Relaxed structures: MnCo2Ge

In MnCo2Ge, every Co atom was replaced by Fe, Ni, Ru or Rh. Each began in the structure of MnCo2Ge, and the atoms and the lattice relaxed within its symmetry.

MnNi2Ge (Fm-3m), spin-polarized, relaxed in PBE (VASP):
{"group": "Fm-3m", "cell": {"a": 5.807}, "sites": [["Ge", "4a", 0, 0, 0], ["Mn", "4b", 0, 0, 0.5], ["Ni", "8c", 0.25, 0.25, 0.25]]}

MnRu2Ge (Fm-3m), spin-polarized, relaxed in PBE (VASP):
{"group": "Fm-3m", "cell": {"a": 6.0}, "sites": [["Ge", "4a", 0, 0, 0], ["Mn", "4b", 0, 0, 0.5], ["Ru", "8c", 0.25, 0.25, 0.25]]}
